Relaxed structures: Zr4As5P3

In Zr4As5P3, every As atom was replaced by Si, Sb or Bi. Each began in the structure of Zr4As5P3, and the atoms and the lattice relaxed within its symmetry.

Zr4Si5P3 (Pm), relaxed in LDA (VASP):
{"group": "Pm", "cell": {"a": 6.171, "b": 3.505, "c": 9.059, "beta": 91.66}, "sites": [["P", "1a", 0.3689, 0, 0.3327], ["P", "1a", 0.8536, 0, 0.164], ["P", "1b", 0.1016, 0.5, 0.4521], ["Si", "1a", 0.3722, 0, 0.9428], ["Si", "1a", 0.8701, 0, 0.5589], ["Si", "1b", 0.1578, 0.5, 0.8298], ["Si", "1b", 0.6203, 0.5, 0.052], ["Si", "1b", 0.6487, 0.5, 0.6683], ["Zr", "1a", 0.3098, 0, 0.6281], ["Zr", "1a", 0.8219, 0, 0.8661], ["Zr", "1b", 0.1872, 0.5, 0.1519], ["Zr", "1b", 0.6878, 0.5, 0.3534]]}

Zr4Si5P3 (Pm), held on the lattice of Zr4As5P3, relaxed in LDA (VASP):
{"group": "Pm", "cell": {"a": 6.614, "b": 3.583, "c": 8.882, "beta": 90.28}, "sites": [["P", "1a", 0.3871, 0, 0.6681], ["P", "1a", 0.8608, 0, 0.8405], ["P", "1b", 0.0886, 0.5, 0.5461], ["Si", "1a", 0.3766, 0, 0.0565], ["Si", "1a", 0.8703, 0, 0.4452], ["Si", "1b", 0.1594, 0.5, 0.1602], ["Si", "1b", 0.6192, 0.5, 0.9497], ["Si", "1b", 0.6384, 0.5, 0.3329], ["Zr", "1a", 0.2964, 0, 0.3734], ["Zr", "1a", 0.8156, 0, 0.1384], ["Zr", "1b", 0.1998, 0.5, 0.8405], ["Zr", "1b", 0.6879, 0.5, 0.6483]]}
